Computed properties of RhGa2In (I-4m2)

This crystal was built from RhZn2In (I-4m2) by replacing Zn by Ga.

The geometry is from r2SCAN (our DFT code, 500 eV cutoff) under symmetry constraints. Values from the hybrid HSE06 (our DFT code) follow a separate relaxation.

Computing times, on virtual CPUs of a shared AMD EPYC server
Method | k-points | One run
r2SCAN (our DFT code) | 13×13×13 | 78 s on 1 CPU
SCAN (VASP) | 13×13×13 | not given
HISS (our DFT code) | 11×11×11 | 51 s on 8 CPUs
HSE06 (our DFT code) | 11×11×11 | 48 s on 8 CPUs
PBEsol+DMFT (w2dynamics) | 14×14×14 | not given
One run is the wall time to compute the 4-atom cell from scratch, at fixed geometry with those k-points, plus any analysis of its bands, orbitals and charges, which differs between methods. DMFT's k-points and times are for primitive cells, which can have fewer atoms, and one run covers its bands and all the iterations of its loop.

A machine-learned potential finds that this structure, once disturbed, distorts and gains at least 187 meV per atom. The plasma energy is the unscreened one, from the bands' slopes on the Fermi surface, which was sampled on a fine grid of its own, and not on the k-mesh. It is not the plasmon's energy, which is shifted by transitions between bands. Among metals that have been measured, Drude fits to optical data mostly come within 10% of such values for simple and noble metals. They are up to about 40% lower for transition metals and their compounds, and lower still for strongly correlated ones. The mean over directions is a root mean square. The product ρλ of resistivity and mean free path follows from the Fermi surface alone, which was sampled on a fine grid of its own, and not on the k-mesh. It assumes one mean free path λ for all electrons, and gives neither ρ nor λ by itself. The smaller it is, the less resistivity a thin film's or wire's surfaces add. As a guide to real films it is rough: among metals that have been measured, fits to resistivity against thickness match it for some, and are larger for most, at times tenfold. The mean over directions is a harmonic one. HSE06 tends to make a metal's bands too wide and its moments too large, so a GGA is often nearer to measurement.

Tetragonal, I-4m2 (No. 119), with a = 4.042 Å, c = 8.072 Å
Ga 2b (0, 0, 1/2), 2d (1/2, 0, 1/4)
Rh 2a (0, 0, 0)
In 2c (0, 1/2, 1/4)

Property | r2SCAN | HSE06
Formation energy (eV/atom) | −0.111 | −0.207
Volume per atom (Å³) | 16.48 | 16.52
Drude plasma energy (mean over directions), in eV | 5.31 | n/a
Resistivity times mean free path, ρλ (mean over directions), in 10⁻¹⁶ Ω m² | 10.3 | n/a

It has no band gap in r2SCAN. It has none in HISS or HSE06 either. VdW-DF2 in the program VASP disagrees on the volume per atom, giving 20.02 Å³. Dynamical mean-field theory (PBEsol+DMFT in w2dynamics; U = 4.5 eV and J = 0.67 eV on Rh d) describes the paramagnet at 600 K. Such results depend on U and J. The paramagnet is a Fermi liquid. It has a mass enhancement of 1.1 and no large unscreened d moment.

At 0 K, PBEsol in our DFT code finds it unstable against strain, though PBEsol in the program VASP finds no imaginary vibration at the zone centre.